Relaxed structures: Ni2Si3

In Ni2Si3, every Ni atom was replaced by Ti, Pd or Ir. Each began in the structure of Ni2Si3, and the atoms and the lattice relaxed within its symmetry.

Ni2Si3 (P63/mmc), relaxed in OFR2 (VASP):
{"group": "P6_3/mmc", "cell": {"a": 3.65, "c": 11.084}, "sites": [["Ni", "4f", "1/3", "2/3", 0.1432], ["Si", "2b", 0, 0, 0.25], ["Si", "4f", "1/3", "2/3", 0.5643]]}

Ti2Si3 (P63/mmc), relaxed in LDA (VASP):
{"group": "P6_3/mmc", "cell": {"a": 3.486, "c": 14.963}, "sites": [["Si", "2b", 0, 0, 0.25], ["Si", "4f", "1/3", "2/3", 0.5402], ["Ti", "4f", "1/3", "2/3", 0.1451]]}

Ti2Si3 (P63/mmc), relaxed in OFR2 (VASP):
{"group": "P6_3/mmc", "cell": {"a": 3.577, "c": 14.775}, "sites": [["Si", "2b", 0, 0, 0.25], ["Si", "4f", "1/3", "2/3", 0.5391], ["Ti", "4f", "1/3", "2/3", 0.1471]]}

Ti2Si3 (P63/mmc), relaxed in HSE06 (our DFT code):
{"group": "P6_3/mmc", "cell": {"a": 3.568, "c": 14.78}, "sites": [["Si", "2b", 0, 0, 0.25], ["Si", "4f", "1/3", "2/3", 0.5394], ["Ti", "4f", "1/3", "2/3", 0.1472]]}

Pd2Si3 (P63/mmc), relaxed in LDA (VASP):
{"group": "P6_3/mmc", "cell": {"a": 3.837, "c": 12.046}, "sites": [["Pd", "4f", "1/3", "2/3", 0.1409], ["Si", "2b", 0, 0, 0.25], ["Si", "4f", "1/3", "2/3", 0.5605]]}

Pd2Si3 (P63/mmc), relaxed in r2SCAN+rVV10 (our DFT code):
{"group": "P6_3/mmc", "cell": {"a": 3.848, "c": 12.189}, "sites": [["Pd", "4f", "1/3", "2/3", 0.1412], ["Si", "2b", 0, 0, 0.25], ["Si", "4f", "1/3", "2/3", 0.5579]]}

Pd2Si3 (P63/mmc), relaxed in OFR2 (VASP):
{"group": "P6_3/mmc", "cell": {"a": 3.849, "c": 12.186}, "sites": [["Pd", "4f", "1/3", "2/3", 0.1413], ["Si", "2b", 0, 0, 0.25], ["Si", "4f", "1/3", "2/3", 0.5583]]}

Ir2Si3 (P63/mmc), unstable to distortion according to a learned potential, relaxed in PBEsol (our DFT code):
{"group": "P6_3/mmc", "cell": {"a": 3.773, "c": 12.249}, "sites": [["Ir", "4f", "1/3", "2/3", 0.1393], ["Si", "2b", 0, 0, 0.25], ["Si", "4f", "1/3", "2/3", 0.5595]]}

Ir2Si3 (P63/mmc), unstable to distortion according to a learned potential, relaxed in LDA (VASP):
{"group": "P6_3/mmc", "cell": {"a": 3.766, "c": 12.226}, "sites": [["Ir", "4f", "1/3", "2/3", 0.1393], ["Si", "2b", 0, 0, 0.25], ["Si", "4f", "1/3", "2/3", 0.5597]]}

Ir2Si3 (P63/mmc), unstable to distortion according to a learned potential, relaxed in r2SCAN+rVV10 (our DFT code):
{"group": "P6_3/mmc", "cell": {"a": 3.771, "c": 12.267}, "sites": [["Ir", "4f", "1/3", "2/3", 0.139], ["Si", "2b", 0, 0, 0.25], ["Si", "4f", "1/3", "2/3", 0.5588]]}

Ir2Si3 (P63/mmc), unstable to distortion according to a learned potential, relaxed in OFR2 (VASP):
{"group": "P6_3/mmc", "cell": {"a": 3.778, "c": 12.278}, "sites": [["Ir", "4f", "1/3", "2/3", 0.1391], ["Si", "2b", 0, 0, 0.25], ["Si", "4f", "1/3", "2/3", 0.5592]]}

Ir2Si3 (P63/mmc), unstable to distortion according to a learned potential, relaxed in HSE06 (our DFT code):
{"group": "P6_3/mmc", "cell": {"a": 3.766, "c": 12.267}, "sites": [["Ir", "4f", "1/3", "2/3", 0.1386], ["Si", "2b", 0, 0, 0.25], ["Si", "4f", "1/3", "2/3", 0.5593]]}

Pd2Si3 (P63/mmc), held on the lattice of Ni2Si3, relaxed in r2SCAN (our DFT code):
{"group": "P6_3/mmc", "cell": {"a": 3.655, "c": 11.083}, "sites": [["Pd", "4f", "1/3", "2/3", 0.14], ["Si", "2b", 0, 0, 0.25], ["Si", "4f", "1/3", "2/3", 0.5638]]}

Pd2Si3 (P63/mmc), held on the lattice of Ni2Si3, relaxed in PBEsol (our DFT code):
{"group": "P6_3/mmc", "cell": {"a": 3.651, "c": 11.07}, "sites": [["Pd", "4f", "1/3", "2/3", 0.1401], ["Si", "2b", 0, 0, 0.25], ["Si", "4f", "1/3", "2/3", 0.5644]]}

Pd2Si3 (P63/mmc), held on the lattice of Ni2Si3, relaxed in LDA (VASP):
{"group": "P6_3/mmc", "cell": {"a": 3.63, "c": 11.007}, "sites": [["Pd", "4f", "1/3", "2/3", 0.1402], ["Si", "2b", 0, 0, 0.25], ["Si", "4f", "1/3", "2/3", 0.5644]]}

Pd2Si3 (P63/mmc), held on the lattice of Ni2Si3, relaxed in r2SCAN+rVV10 (our DFT code):
{"group": "P6_3/mmc", "cell": {"a": 3.649, "c": 11.061}, "sites": [["Pd", "4f", "1/3", "2/3", 0.1401], ["Si", "2b", 0, 0, 0.25], ["Si", "4f", "1/3", "2/3", 0.5639]]}

Pd2Si3 (P63/mmc), held on the lattice of Ni2Si3, relaxed in OFR2 (VASP):
{"group": "P6_3/mmc", "cell": {"a": 3.65, "c": 11.085}, "sites": [["Pd", "4f", "1/3", "2/3", 0.1403], ["Si", "2b", 0, 0, 0.25], ["Si", "4f", "1/3", "2/3", 0.5638]]}

Pd2Si3 (P63/mmc), held on the lattice of Ni2Si3, relaxed in HSE06 (our DFT code):
{"group": "P6_3/mmc", "cell": {"a": 3.643, "c": 11.103}, "sites": [["Pd", "4f", "1/3", "2/3", 0.1403], ["Si", "2b", 0, 0, 0.25], ["Si", "4f", "1/3", "2/3", 0.5633]]}
